Relaxed structures: Ti3Mo2Al

In Ti3Mo2Al, every Ti atom was replaced by Co, Ni or Nb. Each began in the structure of Ti3Mo2Al, and the atoms and the lattice relaxed within its symmetry.

Ti3Mo2Al (P4/mmm), relaxed in PBEsol:
{"group": "P4/mmm", "cell": {"a": 3.203, "c": 9.128}, "sites": [["Al", "1d", 0.5, 0.5, 0.5], ["Mo", "2h", 0.5, 0.5, 0.1721], ["Ti", "1a", 0, 0, 0], ["Ti", "2g", 0, 0, 0.3214]]}

Ti3Mo2Al (P4/mmm), relaxed in HSE06:
{"group": "P4/mmm", "cell": {"a": 3.224, "c": 9.204}, "sites": [["Al", "1d", 0.5, 0.5, 0.5], ["Mo", "2h", 0.5, 0.5, 0.1738], ["Ti", "1a", 0, 0, 0], ["Ti", "2g", 0, 0, 0.3178]]}

Co3Mo2Al (P4/mmm), relaxed in HSE06:
{"group": "P4/mmm", "cell": {"a": 2.649, "c": 10.242}, "sites": [["Al", "1d", 0.5, 0.5, 0.5], ["Co", "1a", 0, 0, 0], ["Co", "2g", 0, 0, 0.3533], ["Mo", "2h", 0.5, 0.5, 0.1777]]}

Ni3Mo2Al (P4/mmm), relaxed in PBEsol:
{"group": "P4/mmm", "cell": {"a": 2.641, "c": 10.628}, "sites": [["Al", "1d", 0.5, 0.5, 0.5], ["Mo", "2h", 0.5, 0.5, 0.1742], ["Ni", "1a", 0, 0, 0], ["Ni", "2g", 0, 0, 0.3481]]}

Ni3Mo2Al (P4/mmm), relaxed in HSE06:
{"group": "P4/mmm", "cell": {"a": 2.639, "c": 10.647}, "sites": [["Al", "1d", 0.5, 0.5, 0.5], ["Mo", "2h", 0.5, 0.5, 0.1751], ["Ni", "1a", 0, 0, 0], ["Ni", "2g", 0, 0, 0.3537]]}

Nb3Mo2Al (P4/mmm), relaxed in PBEsol:
{"group": "P4/mmm", "cell": {"a": 3.264, "c": 9.233}, "sites": [["Al", "1d", 0.5, 0.5, 0.5], ["Mo", "2h", 0.5, 0.5, 0.1732], ["Nb", "1a", 0, 0, 0], ["Nb", "2g", 0, 0, 0.3311]]}

Nb3Mo2Al (P4/mmm), relaxed in HSE06:
{"group": "P4/mmm", "cell": {"a": 3.277, "c": 9.281}, "sites": [["Al", "1d", 0.5, 0.5, 0.5], ["Mo", "2h", 0.5, 0.5, 0.1746], ["Nb", "1a", 0, 0, 0], ["Nb", "2g", 0, 0, 0.3297]]}

Co3Mo2Al (P4/mmm), held on the lattice of Ti3Mo2Al, spin-polarized, relaxed in r2SCAN:
{"group": "P4/mmm", "cell": {"a": 3.23, "c": 9.202}, "sites": [["Al", "1d", 0.5, 0.5, 0.5], ["Co", "1a", 0, 0, 0], ["Co", "2g", 0, 0, 0.3185], ["Mo", "2h", 0.5, 0.5, 0.164]]}

Co3Mo2Al (P4/mmm), held on the lattice of Ti3Mo2Al, spin-polarized, relaxed in PBEsol:
{"group": "P4/mmm", "cell": {"a": 3.203, "c": 9.129}, "sites": [["Al", "1d", 0.5, 0.5, 0.5], ["Co", "1a", 0, 0, 0], ["Co", "2g", 0, 0, 0.3091], ["Mo", "2h", 0.5, 0.5, 0.155]]}

Co3Mo2Al (P4/mmm), held on the lattice of Ti3Mo2Al, spin-polarized, relaxed in HSE06:
{"group": "P4/mmm", "cell": {"a": 3.224, "c": 9.205}, "sites": [["Al", "1d", 0.5, 0.5, 0.5], ["Co", "1a", 0, 0, 0], ["Co", "2g", 0, 0, 0.3161], ["Mo", "2h", 0.5, 0.5, 0.1472]]}
